In4AsSb3 (Cmmm)

The starting structure is that of InSb (Pm-3m), with 1/4 of the Sb replaced by As in one ordered arrangement.

We optimised the atoms and lattice with plane-wave r2SCAN in VASP, keeping the symmetry. For comparison we relaxed it with PBEsol (VASP).

Computing times, on virtual CPUs of a shared server
Method | k-points | One run
r2SCAN (VASP) | 6×6×11 | not given
r2SCAN (GPAW) | 6×6×11 | 5.7 min on 8 CPUs
PBEsol (VASP) | 6×6×11 | not given
One run is the wall time to compute the 8-atom cell from scratch, at fixed geometry with those k-points, plus any analysis of its bands, orbitals and charges, which differs between methods.

A machine-learned potential finds that this structure, once disturbed, distorts and gains at least 69 meV per atom. The density of states is a broadened average over interpolated bands, and can be 20% or more from the value at the Fermi level itself.

The crystal is orthorhombic (Cmmm). Its primitive cell in JSON:
{"lattice_angstrom": [[3.8472, -7.197, 0.0], [3.8472, 7.197, 0.0], [0.0, 0.0, 3.7648]], "species": ["As", "In", "In", "In", "In", "Sb", "Sb", "Sb"], "fractional": [[0.5, 0.5, 0.5], [0.5969, 0.8349, 0.0], [0.1651, 0.4031, 0.0], [0.4031, 0.1651, 0.0], [0.8349, 0.5969, 0.0], [0.0, 0.0, 0.5], [0.7804, 0.2196, 0.5], [0.2196, 0.7804, 0.5]]}

Property | r2SCAN | PBEsol
Formation energy (eV/atom) | 0.133 | 0.083
Volume per atom (Å³) | 26.06 | 25.02
Density of states at E_F (states/eV per atom) | 0.52 | 0.52

It has no band gap in r2SCAN. Local-orbital BLYP in the program SIESTA has no result, as it relaxes the parent to another structure. The machine-learned potential PET-MAD-S 1.6 has no result, as it relaxes the parent to another structure.

In r2SCAN it is unstable against its elements.